Trigonal TaNb2VC3 from first principles

The starting structure is that of Nb4C3 (R-3m), with 1/4 of the Nb replaced by V and 1/4 of the Nb replaced by Ta in one ordered arrangement.

Method
PBE: plane-wave DFT, gave the structure
MACE-MPA-0: machine-learned potential, relaxed for itself

Computing times, on virtual CPUs of a shared Intel Xeon (Granite Rapids) server
Method | k-points | One run
PBE | 12×12×12 | 2.2 min on 1 CPU
r2SCAN+SOC | 12×12×12 | 6.6 min on 2 CPUs
MACE-MPA-0 | n/a | under 1 s on 1 CPU
One run is the wall time to compute the 7-atom cell from scratch, at fixed geometry with those k-points, plus any analysis of its bands, orbitals and charges, which differs between methods.

The density of states is a broadened average over interpolated bands, and can be 20% or more from the value at the Fermi level itself. The formation energy's elemental references include diamond-cubic C.

Structure
{"space_group": "R3m (No. 160, hexagonal axes)", "abc_angstrom": [3.107, 3.107, 29.893], "angles": [90, 90, 120], "sites": [["C", "3a", 0, 0, 0.2455], ["C", "3a", 0, 0, 0.001], ["C", "3a", 0, 0, 0.7568], ["V", "3a", 0, 0, 0.1233], ["Nb", "3a", 0, 0, 0.6224], ["Nb", "3a", 0, 0, 0.872], ["Ta", "3a", 0, 0, 0.3791]]}

Stability
At 0 K, MACE-MPA-0 finds it unstable against strain.

Properties
Formation energy (eV/atom): PBE gives −0.592, MACE-MPA-0 gives −0.549
Volume per atom (Å³): PBE gives 11.90, MACE-MPA-0 gives 11.87
Density of states at E_F (states/eV per atom): PBE gives 0.47

It has no band gap in PBE, and the states at the Fermi level are mainly V d and Nb d.